Trigonal Cs4Cu4Tl4BiSb3 from first principles

This crystal was derived from CsLiTlBi (R3m) by replacing Li by Na, then replacing 75% of the Bi by Sb in an ordered pattern, then replacing Na by Cu.

Method
The geometry is from PBEsol (GPAW, 550 eV cutoff) under symmetry constraints. Values from the machine-learned potential PET-OMat-S follow a separate relaxation.

Computing times, on virtual CPUs of a shared Intel Xeon server
Method | k-points | One run
PBEsol (GPAW) | 4×4×4 | 2.7 min on 8 CPUs
PET-OMat-S | n/a | under 1 s on 1 CPU
One run is the wall time to compute the 16-atom cell from scratch, at fixed geometry with those k-points, plus any analysis of its bands, orbitals and charges, which differs between methods.

The cell's proportions changed by 32% as it relaxed. The density of states is a broadened average over interpolated bands, and can be 20% or more from the value at the Fermi level itself.

Structure
The crystal is trigonal (R3m). Its primitive cell in fractional coordinates:
a, b, c = 9.074, 9.074, 9.074 Å; α, β, γ = 120.79°, 120.79°, 59.21°
Cu 0.3091 0.8091 0.6909
Cu 0.3184 0.306 0.194
Cu 0.806 0.8184 0.194
Cu 0.806 0.306 0.6816
Cs 0.0034 0.9968 0.9966
Cs 0.0034 0.5034 0.5032
Cs 0.5034 0.0034 0.4966
Cs 0.4968 0.5034 0.9966
Tl 0.7073 0.7107 0.7893
Tl 0.7102 0.2102 0.2898
Tl 0.2107 0.7107 0.2927
Tl 0.2107 0.2073 0.7893
Sb 0.458 0.958 0.0404
Sb 0.458 0.4596 0.542
Sb 0.9596 0.958 0.542
Bi 0.9565 0.4565 0.0435

Properties
Formation energy (eV/atom): PBEsol gives −0.152, PET-OMat-S gives −0.162
Volume per atom (Å³): PBEsol gives 32.42, PET-OMat-S gives 34.99
Bulk modulus (GPa): PET-OMat-S gives 21
Density of states within 0.4 eV of E_F (states/eV per atom): PBEsol gives 0.29

It has no band gap in PBEsol.

Stability
At 0 K, PET-OMat-S finds no imaginary vibration at the zone centre.